Crystal record: BaGeP2 (I-42d)

The starting structure is a calculated one from the Alexandria database (agm002877138).

The geometry is from r2SCAN (VASP, 520 eV cutoff) under symmetry constraints. Single-point runs followed with the hybrid HSE06 (PySCF). Values from PBEsol (GPAW) follow a separate relaxation.

Computing times, on virtual CPUs of a shared Intel Xeon server
Method | k-points | One run
r2SCAN (VASP) | 5×5×5 | not given
r2SCAN (GPAW) | 5×5×5 | 95 s on 2 CPUs
PBEsol (GPAW) | 5×5×5 | 41 s on 2 CPUs
r2SCAN+D3(BJ) (GPAW) | 5×5×5 | 78 s on 2 CPUs
CAM-B3LYP (VASP) | 3×3×3 | not given
HSE06 (PySCF) | 3×3×3 | not given
One run is the wall time to compute the 8-atom cell from scratch, at fixed geometry with those k-points, plus any analysis of its bands, orbitals and charges, which differs between methods.

The formation energy's elemental references include orthorhombic P.

data_BaGeP2
_symmetry_space_group_name_H-M 'I-42d'
_symmetry_Int_Tables_number 122
_cell_length_a 7.211
_cell_length_b 7.211
_cell_length_c 7.981
_cell_angle_alpha 90
_cell_angle_beta 90
_cell_angle_gamma 90
loop_
_atom_site_label
_atom_site_fract_x
_atom_site_fract_y
_atom_site_fract_z
P1 0.347 0.25 0.125
Ge1 0 0 0.5
Ba1 0 0 0

Ge has 4 P at 2.34 Å.

At 0 K, PBEsol finds no imaginary vibration at the zone centre.

Property | Method and value
Band gap (eV) | r2SCAN gives 0.82, HSE06 gives 1.21, PBEsol gives 0.36
Formation energy (eV/atom) | r2SCAN gives −0.706, PBEsol gives −0.589
Volume per atom (Å³) | r2SCAN gives 25.94, PBEsol gives 25.27
Bulk modulus (GPa) | r2SCAN gives 52, PBEsol gives 51
Harmonic-mean electron mass (m_e) | r2SCAN gives 0.362, PBEsol gives 0.335
Harmonic-mean hole mass (m_e) | r2SCAN gives 0.41, PBEsol gives 0.34

In r2SCAN the gap is indirect; the valence edge is mainly P p; the conduction edge is mainly Ge s, P p and Ba d. CAM-B3LYP typically makes a semiconductor's gap 2.5 eV too wide. The hybrid CAM-B3LYP in the program VASP disagrees on the band gap, giving 3.63 eV.